Relaxed structures: In3GaSe4

Sheets with different numbers of (100) layers were taken from layered In3GaSe4, stacked as in the bulk. Indices refer to the conventional cell of the ordered crystal (Cm). On the hexagonal axes of the simpler crystal in which Ga and In aren't told apart, (100) is of the type {0001}. Each sheet stands free in vacuum, and its atoms and in-plane lattice relaxed.

A sheet of In3GaSe4 (Cm), 1 layer, relaxed in PBE+D3(BJ):
8
Lattice="3.9573 0 0 0 6.8666 0 0 0 18.327" pbc="T T F"
Se 1.979 3.386 6.479
Se 0 0.048 6.592
In 0 4.56 7.768
In 1.979 1.171 7.957
In 0 4.541 10.543
Ga 1.979 1.181 10.602
Se 0 0.089 11.715
Se 1.979 3.33 11.851

A sheet of In3GaSe4 (Cm), 2 layers, relaxed in PBE+D3(BJ):
16
Lattice="3.9606 0 0 0 6.8749 0 0 0 26.5589" pbc="T T F"
Se 1.98 3.388 6.481
Se 0 0.048 6.581
In 0 4.57 7.762
In 1.98 1.165 7.948
In 0 4.556 10.535
Ga 1.98 1.175 10.593
Se 0 0.091 11.715
Se 1.98 3.333 11.822
Se 0 4.543 14.731
Se 1.98 1.187 14.834
In 1.98 5.714 16.017
In 0 2.315 16.188
Ga 0 2.327 18.835
In 1.98 5.691 18.789
Se 1.98 1.236 19.949
Se 0 4.475 20.089
